Relaxed structures: NaLiNb2O6

In NaLiNb2O6, one O atom in 24 (3-fold site) was replaced by N or F. All runs used one cell of 40 atoms, in which the atoms and the lattice relaxed.

N substituting for O (3-fold site) in NaLiNb2O6 (R3), 1 in 24, spin-polarized, relaxed in PBEsol:
40
Lattice="5.3764 3.0967 -4.6316 -0.0092 6.1798 4.612 5.3328 -3.0821 4.5911" pbc="T T T"
Nb 5.389 3.094 -4.613
Nb 2.706 1.565 -2.323
Na 5.372 3.112 -1.366
O 4.218 1.169 -0.904
O 7.609 3.033 -0.921
O 4.27 5.085 -0.904
Nb 5.41 0.034 0.023
Nb 2.704 4.636 0.017
Nb 8.035 4.636 -0.008
Li 8.064 1.605 0.57
Li 5.418 6.199 0.612
Li 2.703 1.512 0.66
O 3.696 -0.3 1.322
O 9.104 -0.283 1.336
O 9.064 3.39 1.345
O 6.387 8.013 1.346
O 0.544 1.524 1.375
N 5.886 1.543 1.366
O 3.718 3.391 1.367
O 6.403 4.438 1.353
O 3.202 6.161 1.377
Nb 5.347 3.198 2.308
Na 8.055 4.626 3.231
Na 5.327 0.018 3.299
Na 2.671 4.644 3.317
O 6.861 2.67 3.633
O 6.945 6.57 3.648
O 4.163 -1.928 3.697
O 7.626 -0.052 3.704
O 4.222 1.98 3.719
O 1.488 2.703 3.691
O 10.296 4.608 3.656
O 1.588 6.62 3.724
O 4.931 4.534 3.787
Li 5.24 3.068 5.254
O 6.387 1.269 5.932
O 3.226 3.068 5.973
O 6.386 4.993 6.014
Nb 5.341 0.014 6.862
Nb 2.662 4.634 6.866

F substituting for O (3-fold site) in NaLiNb2O6 (R3), 1 in 24, relaxed in PBEsol:
40
Lattice="5.3311 3.082 -4.5574 0.0155 6.2637 4.6411 5.3415 -3.0703 4.5771" pbc="T T T"
Nb 5.366 6.146 -2.235
Na 5.333 3.108 -1.251
O 4.173 1.175 -0.906
O 7.61 3.077 -0.873
O 4.248 5.144 -0.864
Nb 5.305 -0.038 0.077
Nb 2.662 4.621 0.103
Nb 7.964 4.631 0.125
Nb 5.335 9.298 0.133
Li 2.652 1.51 0.672
Li 8.196 1.576 0.675
Li 5.308 6.199 0.672
O 3.77 -0.265 1.355
O 9.101 -0.225 1.373
O 0.589 1.563 1.364
F 5.927 1.58 1.359
O 3.75 3.442 1.35
O 9.096 3.449 1.377
O 6.42 4.362 1.394
O 3.196 6.266 1.374
O 6.44 8.149 1.405
Nb 2.709 7.793 2.374
Nb 8.03 7.761 2.397
Nb 5.286 3.255 2.506
Na 2.571 4.729 3.348
Na 5.323 0.022 3.353
Na 8.033 4.677 3.391
O 4.175 -1.897 3.681
O 7.585 0.027 3.667
O 4.244 2.034 3.687
O 6.823 2.746 3.675
O 1.511 2.763 3.716
O 4.847 4.714 3.674
O 10.294 4.692 3.729
O 6.9 6.715 3.732
O 1.574 6.756 3.717
Li 5.315 2.971 5.462
O 6.424 5.09 5.944
O 6.427 1.337 5.975
O 3.249 3.147 5.985
